Relaxed structures from a DFT study of Er on C's site in C (Fd-3m)

They can include metastable forms, forms that only their symmetry keeps from distorting, and reference structures, such as a clean host or a free molecule. Many lattices were held, and may come from another functional.

A supercell with the defect (63 C and 1 Er atoms, charge -1), relaxed in r2SCAN:
64
Lattice="0 0 7.1222 0 -7.1222 0 7.1222 0 0" pbc="T T T"
Er 0.443 -6.677 0.445
C 4.004 -6.677 0.445
C 2.266 -4.855 0.41
C 0.443 -3.116 0.445
C 4.004 -3.116 0.445
C 5.743 -1.377 0.41
C 5.743 -4.855 0.479
C 2.266 -1.377 0.479
C 3.115 -5.791 1.33
C 1.329 -4.005 1.33
C 4.863 -3.975 1.325
C 3.146 -2.257 1.325
C 6.68 -2.226 1.33
C 4.894 -0.44 1.33
C 6.432 -5.543 1.579
C 1.577 -0.688 1.579
C 3.993 -4.895 2.227
C 2.226 -3.128 2.227
C 5.783 -3.104 2.227
C 4.016 -1.337 2.227
C 2.266 -6.711 2.267
C 5.743 -6.642 2.267
C 0.409 -4.855 2.267
C 0.478 -1.377 2.267
C 1.329 -5.791 3.117
C 4.863 -5.796 3.147
C 3.11 -4.01 3.111
C 6.685 -3.975 3.147
C 1.324 -2.257 3.147
C 4.899 -2.221 3.111
C 3.146 -0.435 3.147
C 6.68 -0.44 3.117
C 0.443 -6.677 4.006
C 4.004 -6.677 4.006
C 2.226 -4.895 3.994
C 5.783 -4.895 4.018
C 0.443 -3.116 4.006
C 4.004 -3.116 4.006
C 2.226 -1.337 4.018
C 5.783 -1.337 3.994
C 3.146 -5.796 4.865
C 6.68 -5.791 4.895
C 1.324 -3.975 4.865
C 4.899 -4.01 4.9
C 6.685 -2.257 4.865
C 3.11 -2.221 4.9
C 1.329 -0.44 4.895
C 4.863 -0.435 4.865
C 5.743 -6.711 5.745
C 2.266 -6.642 5.745
C 0.478 -4.855 5.745
C 0.409 -1.377 5.745
C 4.016 -4.895 5.785
C 2.226 -3.104 5.785
C 5.783 -3.128 5.785
C 3.993 -1.337 5.785
C 1.577 -5.543 6.433
C 6.431 -0.689 6.433
C 4.894 -5.791 6.682
C 3.146 -3.975 6.686
C 6.68 -4.005 6.682
C 4.863 -2.257 6.686
C 1.329 -2.226 6.682
C 3.115 -0.44 6.682

A supercell with the defect (215 C and 1 Er atoms, charge -1), relaxed in r2SCAN:
216
Lattice="0 0 10.6834 0 -10.6834 0 10.6834 0 0" pbc="T T T"
Er 0.464 -10.256 0.426
C 4.014 -10.237 0.445
C 7.56 -10.238 0.444
C 5.787 -8.454 0.444
C 2.278 -8.404 0.409
C 0.446 -6.669 0.444
C 4.033 -6.651 0.441
C 7.544 -6.653 0.448
C 2.229 -4.896 0.445
C 5.787 -4.897 0.444
C 9.345 -4.897 0.444
C 0.445 -3.123 0.445
C 4.032 -3.141 0.449
C 7.542 -3.142 0.441
C 9.294 -1.387 0.409
C 5.787 -1.338 0.445
C 9.3 -8.409 0.48
C 2.277 -1.386 0.485
C 3.125 -9.352 1.33
C 6.671 -9.344 1.338
C 1.332 -7.557 1.33
C 4.901 -7.561 1.335
C 8.413 -7.523 1.332
C 3.122 -5.782 1.335
C 6.667 -5.776 1.335
C 10.235 -5.781 1.338
C 1.339 -4.012 1.339
C 4.908 -4.017 1.335
C 8.452 -4.01 1.335
C 3.163 -2.272 1.334
C 6.673 -2.231 1.335
C 10.243 -2.234 1.33
C 4.903 -0.448 1.339
C 8.448 -0.441 1.33
C 10.001 -9.11 1.573
C 1.588 -0.697 1.596
C 5.787 -10.238 2.228
C 4.007 -8.458 2.224
C 7.548 -8.448 2.234
C 2.225 -6.676 2.224
C 5.785 -6.673 2.228
C 9.339 -6.657 2.234
C 0.445 -4.897 2.228
C 4.011 -4.899 2.229
C 7.564 -4.894 2.228
C 2.236 -3.138 2.236
C 5.79 -3.12 2.229
C 9.349 -3.116 2.224
C 4.028 -1.345 2.236
C 7.567 -1.335 2.224
C 2.278 -10.273 2.279
C 9.3 -10.203 2.273
C 0.41 -8.409 2.273
C 0.481 -1.387 2.279
C 1.332 -9.352 3.125
C 4.901 -9.347 3.121
C 3.114 -7.569 3.113
C 6.67 -7.562 3.121
C 1.336 -5.783 3.121
C 4.896 -5.788 3.117
C 8.453 -5.779 3.121
C 3.122 -4.015 3.122
C 6.678 -4.005 3.117
C 10.238 -4.01 3.121
C 4.906 -2.231 3.122
C 8.46 -2.223 3.113
C 6.674 -0.445 3.121
C 10.243 -0.441 3.125
C 8.413 -9.351 3.16
C 10.241 -7.523 3.16
C 1.333 -2.274 3.164
C 3.164 -0.442 3.164
C 0.446 -10.238 4.013
C 4.033 -10.242 4.032
C 7.544 -10.235 4.03
C 2.225 -8.458 4.007
C 5.785 -8.454 4.009
C 9.339 -8.448 4.025
C 0.442 -6.653 4.03
C 4.006 -6.678 4.005
C 7.565 -6.674 4.008
C 2.229 -4.9 4.01
C 5.787 -4.896 4.007
C 9.345 -4.894 4.009
C 0.449 -3.142 4.032
C 4.01 -3.119 4.009
C 7.568 -3.115 4.005
C 2.237 -1.346 4.028
C 5.79 -1.339 4.01
C 9.349 -1.335 4.007
C 3.122 -9.347 4.9
C 6.667 -9.348 4.906
C 10.235 -9.344 4.902
C 1.336 -7.561 4.9
C 4.896 -7.565 4.895
C 8.453 -7.562 4.904
C 3.118 -5.787 4.895
C 6.676 -5.785 4.897
C 10.239 -5.776 4.906
C 1.335 -4.017 4.908
C 4.898 -4.007 4.898
C 8.456 -4.005 4.895
C 3.122 -2.231 4.906
C 6.678 -2.227 4.895
C 10.238 -2.231 4.9
C 1.339 -0.448 4.903
C 4.908 -0.444 4.908
C 8.452 -0.445 4.9
C 2.229 -10.238 5.786
C 5.787 -10.238 5.786
C 9.345 -10.238 5.786
C 0.445 -8.454 5.786
C 4.011 -8.454 5.783
C 7.564 -8.454 5.789
C 2.229 -6.673 5.783
C 5.787 -6.675 5.786
C 9.345 -6.673 5.789
C 0.446 -4.897 5.786
C 4.008 -4.896 5.786
C 7.566 -4.896 5.786
C 2.229 -3.119 5.79
C 5.787 -3.117 5.786
C 9.345 -3.12 5.783
C 0.445 -1.338 5.786
C 4.01 -1.338 5.79
C 7.563 -1.339 5.783
C 1.339 -9.343 6.67
C 4.908 -9.347 6.665
C 8.452 -9.347 6.673
C 3.122 -7.561 6.668
C 6.678 -7.565 6.677
C 10.238 -7.561 6.673
C 1.335 -5.775 6.665
C 4.898 -5.785 6.675
C 8.456 -5.788 6.677
C 3.117 -4.004 6.678
C 6.676 -4.007 6.675
C 10.238 -4.017 6.665
C 1.335 -2.23 6.674
C 4.895 -2.226 6.678
C 8.452 -2.231 6.668
C 3.121 -0.444 6.674
C 6.665 -0.444 6.665
C 10.234 -0.448 6.67
C 4.032 -10.234 7.542
C 7.542 -10.242 7.541
C 2.236 -8.446 7.545
C 0.449 -6.651 7.541
C 0.441 -3.141 7.542
C 9.337 -1.345 7.545
C 0.445 -10.237 7.559
C 5.79 -8.454 7.562
C 9.349 -8.458 7.566
C 4.01 -6.673 7.563
C 7.568 -6.678 7.567
C 2.229 -4.892 7.563
C 5.787 -4.896 7.565
C 9.345 -4.899 7.562
C 4.005 -3.114 7.568
C 7.564 -3.119 7.563
C 2.224 -1.333 7.567
C 5.783 -1.338 7.563
C 10.243 -9.352 8.448
C 3.163 -9.349 8.41
C 1.333 -7.518 8.409
C 10.239 -2.272 8.41
C 1.329 -0.438 8.448
C 8.409 -0.442 8.409
C 6.673 -9.347 8.451
C 4.906 -7.561 8.451
C 8.46 -7.569 8.459
C 3.122 -5.777 8.452
C 6.678 -5.787 8.456
C 10.238 -5.782 8.451
C 1.335 -4.009 8.452
C 4.895 -4.004 8.456
C 8.452 -4.015 8.451
C 3.113 -2.222 8.46
C 6.668 -2.231 8.452
C 4.9 -0.444 8.452
C 9.294 -10.273 9.296
C 2.277 -10.198 9.296
C 5.787 -10.238 9.344
C 7.567 -8.458 9.348
C 0.481 -8.404 9.296
C 4.028 -8.446 9.337
C 2.237 -6.654 9.337
C 5.79 -6.673 9.344
C 9.349 -6.676 9.348
C 0.445 -4.896 9.344
C 4.01 -4.892 9.344
C 7.563 -4.9 9.344
C 2.224 -3.115 9.349
C 5.783 -3.119 9.344
C 9.337 -3.138 9.337
C 0.405 -1.386 9.296
C 4.006 -1.333 9.349
C 7.545 -1.346 9.337
C 1.588 -9.087 9.985
C 9.978 -0.697 9.985
C 8.448 -9.352 10.242
C 4.903 -9.343 10.234
C 6.674 -7.561 10.237
C 10.243 -7.557 10.242
C 3.164 -7.518 10.24
C 1.339 -5.78 10.234
C 4.908 -5.775 10.238
C 8.452 -5.783 10.237
C 3.121 -4.009 10.238
C 6.665 -4.017 10.238
C 10.234 -4.012 10.234
C 8.409 -2.274 10.24
C 1.329 -2.234 10.245
C 4.9 -2.23 10.238
C 3.125 -0.438 10.245
C 6.671 -0.448 10.234

A supercell with the defect (63 C and 1 Er atoms, charge -1), relaxed in HSE06 with r2SCAN's correction to the forces for the k-mesh:
64
Lattice="0 0 7.0868 0 -7.0868 0 7.0868 0 0" pbc="T T T"
Er 0.448 -6.647 0.436
C 3.988 -6.644 0.44
C 2.259 -4.829 0.409
C 0.445 -3.1 0.44
C 3.988 -3.1 0.44
C 5.716 -1.371 0.409
C 5.718 -4.83 0.47
C 2.259 -1.371 0.472
C 3.102 -5.76 1.323
C 1.325 -3.983 1.323
C 4.841 -3.954 1.318
C 3.132 -2.244 1.318
C 6.648 -2.214 1.323
C 4.871 -0.437 1.323
C 6.402 -5.514 1.569
C 1.574 -0.686 1.574
C 3.978 -4.87 2.213
C 2.218 -3.111 2.214
C 5.758 -3.09 2.213
C 3.999 -1.33 2.214
C 2.259 -6.674 2.255
C 5.718 -6.614 2.254
C 0.415 -4.83 2.254
C 0.475 -1.371 2.255
C 1.325 -5.76 3.1
C 4.841 -5.766 3.13
C 3.097 -3.988 3.095
C 6.654 -3.954 3.13
C 1.32 -2.244 3.131
C 4.876 -2.209 3.095
C 3.132 -0.432 3.131
C 6.648 -0.437 3.1
C 0.445 -6.644 3.983
C 3.988 -6.643 3.983
C 2.218 -4.87 3.973
C 5.758 -4.87 3.993
C 0.444 -3.1 3.983
C 3.988 -3.1 3.983
C 2.218 -1.33 3.994
C 5.758 -1.33 3.973
C 3.132 -5.765 4.839
C 1.32 -3.953 4.84
C 6.653 -2.244 4.839
C 4.841 -0.432 4.839
C 6.648 -5.76 4.87
C 4.876 -3.988 4.874
C 3.097 -2.209 4.875
C 1.324 -0.437 4.87
C 5.716 -6.674 5.712
C 2.259 -6.612 5.713
C 0.475 -4.829 5.712
C 0.413 -1.371 5.713
C 3.999 -4.87 5.753
C 2.218 -3.089 5.754
C 5.758 -3.111 5.753
C 3.977 -1.33 5.754
C 1.574 -5.51 6.397
C 6.397 -0.686 6.397
C 4.871 -5.76 6.647
C 6.648 -3.983 6.647
C 1.324 -2.213 6.647
C 3.101 -0.437 6.647
C 3.132 -3.953 6.651
C 4.841 -2.244 6.651

A supercell with the defect (63 C and 1 Er atoms, charge -1), relaxed in PBEsol with r2SCAN's correction to the forces for the k-mesh:
64
Lattice="0 0 7.1099 0 -7.1099 0 7.1099 0 0" pbc="T T T"
Er 0.445 -6.666 0.444
C 4 -6.666 0.444
C 2.264 -4.848 0.414
C 0.445 -3.111 0.444
C 4 -3.111 0.444
C 5.736 -1.375 0.414
C 5.736 -4.848 0.474
C 2.264 -1.375 0.474
C 3.111 -5.78 1.33
C 1.328 -3.998 1.33
C 4.856 -3.968 1.325
C 3.141 -2.252 1.325
C 6.669 -2.222 1.33
C 4.886 -0.439 1.33
C 6.417 -5.529 1.581
C 1.579 -0.691 1.581
C 3.989 -4.887 2.223
C 2.224 -3.122 2.223
C 5.776 -3.101 2.223
C 4.011 -1.336 2.223
C 2.264 -6.696 2.262
C 5.736 -6.636 2.262
C 0.415 -4.848 2.262
C 0.475 -1.375 2.262
C 1.328 -5.78 3.112
C 4.856 -5.785 3.142
C 3.106 -4.002 3.108
C 6.674 -3.968 3.142
C 1.323 -2.252 3.142
C 4.891 -2.217 3.108
C 3.141 -0.435 3.142
C 6.669 -0.439 3.112
C 0.445 -6.666 3.998
C 4 -6.666 3.998
C 2.224 -4.887 3.988
C 5.776 -4.887 4.009
C 0.445 -3.111 3.998
C 4 -3.111 3.998
C 2.224 -1.336 4.009
C 5.776 -1.336 3.988
C 3.141 -5.785 4.858
C 6.669 -5.78 4.888
C 1.323 -3.968 4.858
C 4.891 -4.002 4.892
C 6.674 -2.252 4.858
C 3.106 -2.217 4.892
C 1.328 -0.439 4.888
C 4.856 -0.435 4.858
C 5.736 -6.696 5.735
C 2.264 -6.636 5.735
C 0.475 -4.848 5.735
C 0.415 -1.375 5.735
C 4.011 -4.887 5.774
C 2.224 -3.101 5.774
C 5.776 -3.122 5.774
C 3.989 -1.336 5.774
C 1.579 -5.529 6.419
C 6.417 -0.691 6.419
C 4.886 -5.78 6.671
C 3.141 -3.968 6.675
C 6.669 -3.998 6.671
C 4.856 -2.252 6.675
C 1.328 -2.222 6.671
C 3.111 -0.439 6.671
